Relaxed structures: Ga5As4Sb

In Ga5As4Sb, one As atom in 12 (site 3 of 4) was replaced by Si, P or Te. All runs used one cell of 30 atoms, in which the atoms and the lattice relaxed.

Si substituting for As (site 3 of 4) in Ga5As4Sb (Cm), 1 in 12, relaxed in PBEsol:
30
Lattice="-6.0588 6.7472 -0.0199 6.0588 6.7472 -0.0199 0 -4.8948 -8.664" pbc="T T T"
Ga 2.018 1.892 -8.558
Ga 0.002 8.639 -8.578
Ga -2.02 1.893 -8.539
As 4.039 1.24 -7.309
As -4.045 1.257 -7.296
As 0.005 1.257 -7.296
Ga -0.003 -1.186 -6.967
Ga -2.02 5.546 -6.977
Ga 2.023 5.562 -6.987
As -4.049 4.908 -5.732
As 0.01 4.908 -5.732
As 4.039 4.9 -5.728
Ga -3.981 2.498 -5.152
Ga -0.058 2.498 -5.152
Ga 4.039 2.494 -5.191
As 0.008 8.622 -3.966
Si -2.02 1.874 -3.938
As 2.012 1.875 -3.946
Ga -4.038 6.201 -3.656
Ga -0.001 6.201 -3.656
Ga 4.039 6.269 -3.696
Sb -2.02 5.49 -2.158
Sb 2.041 5.497 -2.185
Sb -0.021 12.245 -2.205
Ga -2.02 2.883 -1.773
Ga 2.012 2.919 -1.719
Ga 0.008 9.666 -1.739
As -0.013 2.426 -0.406
As -2.02 9.17 -0.429
As 2.032 9.174 -0.426

P substituting for As (site 3 of 4) in Ga5As4Sb (Cm), 1 in 12, relaxed in PBEsol:
30
Lattice="-6.0842 6.7194 -0.0038 6.0842 6.7194 -0.0038 0 -4.8952 -8.6371" pbc="T T T"
Ga -2.028 1.84 -8.508
Ga 2.019 1.866 -8.499
Ga 0.009 8.585 -8.503
As -4.051 1.22 -7.25
As -0.006 1.22 -7.25
As 4.056 1.235 -7.266
Ga 2.033 5.493 -6.95
Ga -0.005 -1.226 -6.946
Ga -2.028 5.508 -6.943
As -4.052 4.868 -5.697
As -0.004 4.868 -5.697
As 4.056 4.904 -5.678
Ga 4.056 2.493 -5.155
Ga -4.001 2.463 -5.127
Ga -0.055 2.463 -5.127
P -2.028 1.854 -3.916
As 2.014 1.855 -3.918
As 0.014 8.574 -3.922
Ga -4.058 6.151 -3.617
Ga 0.002 6.151 -3.617
Ga 4.056 6.226 -3.609
Sb -2.028 5.473 -2.17
Sb 2.034 5.501 -2.159
Sb 6.078 5.501 -2.159
Ga -2.028 2.886 -1.773
Ga 2.036 2.918 -1.713
Ga -0.008 9.638 -1.717
As -0.007 2.416 -0.428
As -2.028 9.123 -0.408
As 2.035 9.136 -0.432

Te substituting for As (site 3 of 4) in Ga5As4Sb (Cm), 1 in 12, relaxed in PBEsol:
30
Lattice="-6.1499 6.8075 0.0072 6.1499 6.8075 0.0072 0 -4.9737 -8.7692" pbc="T T T"
Ga -2.05 1.908 -8.629
Ga 2.073 1.86 -8.63
Ga -0.023 8.668 -8.622
As -4.106 1.228 -7.411
As 0.006 1.228 -7.411
As 4.1 1.213 -7.367
Ga -2.05 5.561 -7.059
Ga 0.012 -1.228 -7.035
Ga 2.038 5.58 -7.028
As 4.1 4.906 -5.809
As -4.097 4.97 -5.773
As -0.003 4.97 -5.773
Ga -4.277 2.55 -5.346
Ga 0.177 2.55 -5.346
Ga 4.1 2.484 -5.247
Te -2.05 1.865 -3.958
As 2.082 1.863 -3.951
As -0.032 8.671 -3.944
Ga -4.101 6.224 -3.658
Ga 0.001 6.224 -3.658
Ga 4.1 5.999 -3.63
Sb -6.119 5.542 -2.163
Sb 2.019 5.542 -2.163
Sb -2.05 5.604 -2.17
Ga 2.043 2.95 -1.723
Ga 0.007 9.758 -1.716
Ga -2.05 3.06 -1.533
As 0.026 2.435 -0.368
As 2.024 9.243 -0.361
As -2.05 9.268 -0.409
